Relaxed structures: Fe4Pt3Mn

In Fe4Pt3Mn, every Pt atom was replaced by Co or Ni. Each began in the structure of Fe4Pt3Mn, and the atoms and the lattice relaxed within its symmetry.

Fe4Pt3Mn (Pmmm), spin-polarized, relaxed in PBEsol:
{"group": "Pmmm", "cell": {"a": 3.666, "b": 3.776, "c": 7.597}, "sites": [["Fe", "1a", 0, 0, 0], ["Fe", "1c", 0, 0, 0.5], ["Fe", "2s", 0.5, 0, 0.2528], ["Mn", "1f", 0.5, 0.5, 0], ["Pt", "1h", 0.5, 0.5, 0.5], ["Pt", "2r", 0, 0.5, 0.2423]]}

Fe4Pt3Mn (Pmmm), spin-polarized, relaxed in HISS:
{"group": "Pmmm", "cell": {"a": 3.819, "b": 3.848, "c": 8.027}, "sites": [["Fe", "1a", 0, 0, 0], ["Fe", "1c", 0, 0, 0.5], ["Fe", "2r", 0, 0.5, 0.257], ["Mn", "1f", 0.5, 0.5, 0], ["Pt", "1h", 0.5, 0.5, 0.5], ["Pt", "2s", 0.5, 0, 0.2447]]}

Fe4Ni3Mn (Pmmm), spin-polarized, relaxed in r2SCAN (doubtful):
{"group": "Pmmm", "cell": {"a": 3.595, "b": 3.676, "c": 7.085}, "sites": [["Fe", "1a", 0, 0, 0], ["Fe", "1c", 0, 0, 0.5], ["Fe", "2s", 0.5, 0, 0.2615], ["Mn", "1f", 0.5, 0.5, 0], ["Ni", "1h", 0.5, 0.5, 0.5], ["Ni", "2r", 0, 0.5, 0.2547]]}

Fe4Ni3Mn (Pmmm), spin-polarized, relaxed in HSE06 (doubtful):
{"group": "Pmmm", "cell": {"a": 3.763, "b": 3.862, "c": 6.825}, "sites": [["Fe", "1a", 0, 0, 0], ["Fe", "1c", 0, 0, 0.5], ["Fe", "2r", 0, 0.5, 0.264], ["Mn", "1f", 0.5, 0.5, 0], ["Ni", "1h", 0.5, 0.5, 0.5], ["Ni", "2s", 0.5, 0, 0.2476]]}

Fe4Ni3Mn (Pmmm), spin-polarized, relaxed in HISS (doubtful):
{"group": "Pmmm", "cell": {"a": 3.553, "b": 3.879, "c": 7.364}, "sites": [["Fe", "1a", 0, 0, 0], ["Fe", "1c", 0, 0, 0.5], ["Fe", "2r", 0, 0.5, 0.2618], ["Mn", "1f", 0.5, 0.5, 0], ["Ni", "1h", 0.5, 0.5, 0.5], ["Ni", "2s", 0.5, 0, 0.2644]]}

Fe4Co3Mn (Pmmm), held on the lattice of Fe4Pt3Mn, spin-polarized, relaxed in PBEsol:
{"group": "Pmmm", "cell": {"a": 3.665, "b": 3.777, "c": 7.598}, "sites": [["Co", "1h", 0.5, 0.5, 0.5], ["Co", "2r", 0, 0.5, 0.2581], ["Fe", "1a", 0, 0, 0], ["Fe", "1c", 0, 0, 0.5], ["Fe", "2s", 0.5, 0, 0.2592], ["Mn", "1f", 0.5, 0.5, 0]]}

Fe4Co3Mn (Pmmm), held on the lattice of Fe4Pt3Mn, spin-polarized, relaxed in r2SCAN:
{"group": "Pmmm", "cell": {"a": 3.81, "b": 3.81, "c": 7.645}, "sites": [["Co", "1h", 0.5, 0.5, 0.5], ["Co", "2s", 0.5, 0, 0.2623], ["Fe", "1a", 0, 0, 0], ["Fe", "1c", 0, 0, 0.5], ["Fe", "2r", 0, 0.5, 0.2641], ["Mn", "1f", 0.5, 0.5, 0]]}

Fe4Co3Mn (Pmmm), held on the lattice of Fe4Pt3Mn, spin-polarized, relaxed in HISS:
{"group": "Pmmm", "cell": {"a": 3.823, "b": 3.846, "c": 8.024}, "sites": [["Co", "1h", 0.5, 0.5, 0.5], ["Co", "2s", 0.5, 0, 0.2564], ["Fe", "1a", 0, 0, 0], ["Fe", "1c", 0, 0, 0.5], ["Fe", "2r", 0, 0.5, 0.2554], ["Mn", "1f", 0.5, 0.5, 0]]}
